Crystal record: HfFeCd4 (F-43m)

HfFeCd4 was modelled from HfFeZn4 (F-43m) by replacing Zn by Cd.

How was it computed?
Our DFT code relaxed the cell in PBEsol, with our DFT code's soft PAW datasets, plane waves to 420 eV, Gaussian smearing of 0.1 eV. A copy was also relaxed with the machine-learned potential SevenNet-l3i5, r2SCAN (VASP) and mBEEF (VASP).

Computing times, on virtual CPUs of a shared AMD EPYC server
Method | k-points | One run
PBEsol (our DFT code) | 9×9×9 | 59 s on 1 CPU
r2SCAN (VASP) | 9×9×9 | not given
mBEEF (VASP) | 9×9×9 | not given
HSE06 (our DFT code) | 5×5×5 | 1.8 min on 4 CPUs
HISS (our DFT code) | 5×5×5 | 2.3 min on 4 CPUs
SevenNet-l3i5 | n/a | under 1 s on 1 CPU
PBEsol+DMFT (w2dynamics) | 12×12×12 | not given
One run is the wall time to compute the 6-atom cell from scratch, at fixed geometry with those k-points, plus any analysis of its bands, orbitals and charges, which differs between methods. DMFT's k-points and times are for primitive cells, which can have fewer atoms, and one run covers its bands and all the iterations of its loop.

A machine-learned potential finds that this structure, once disturbed, distorts and gains at least 188 meV per atom. mBEEF is a meta-GGA that was fitted to molecules, solids and adsorption together. The density of states is a broadened average over interpolated bands, and can be 20% or more from the value at the Fermi level itself. Bulk HfFeCd4 was computed with parallel spins. At its relaxed geometry under PBEsol, the lower of two antiparallel starts ends about 55 meV per magnetic atom lower, so the moment, gap and stability given are not the ground state's.

What does the calculation predict?
Property | PBEsol | SevenNet-l3i5 | r2SCAN | mBEEF
Formation energy (eV/atom) | 0.368 | 0.432 | 0.360 | 0.330
Spin moment per atom (μB) | 0.24 | n/a | 0.30 | 0.25
Volume per atom (Å³) | 19.09 | 20.13 | 19.99 | 19.87
Bulk modulus (GPa) | n/a | 60 | n/a | n/a
Density of states at E_F (states/eV per atom) | 0.67 | n/a | 0.54 | 0.55
Highest phonon at Γ (cm⁻¹) | 280 | 257 | n/a | n/a

It has no band gap in PBEsol, and the states at the Fermi level are mainly Fe d and Hf d. In Quantum ESPRESSO, PBEsol converged to another spin state. Dynamical mean-field theory (PBEsol+DMFT in w2dynamics; U = 6.6 eV and J = 0.82 eV on Fe d) describes the paramagnet at 600 K. Such results depend on U and J. The paramagnet is a bad metal with frozen moments, and no quasiparticles at the Fermi level. It has unscreened d moments of up to 1.6 μB.

What is known of its stability?
At 0 K, PBEsol finds it unstable in this magnetic order. In PBEsol it is unstable against its elements.

Where are the atoms?
The crystal is cubic, F-43m (No. 216), with a = 7.710 Å. Its sites are Fe 4c (1/4, 1/4, 1/4); Cd 16e (0.125, 0.125, 0.625); Hf 4a (0, 0, 0).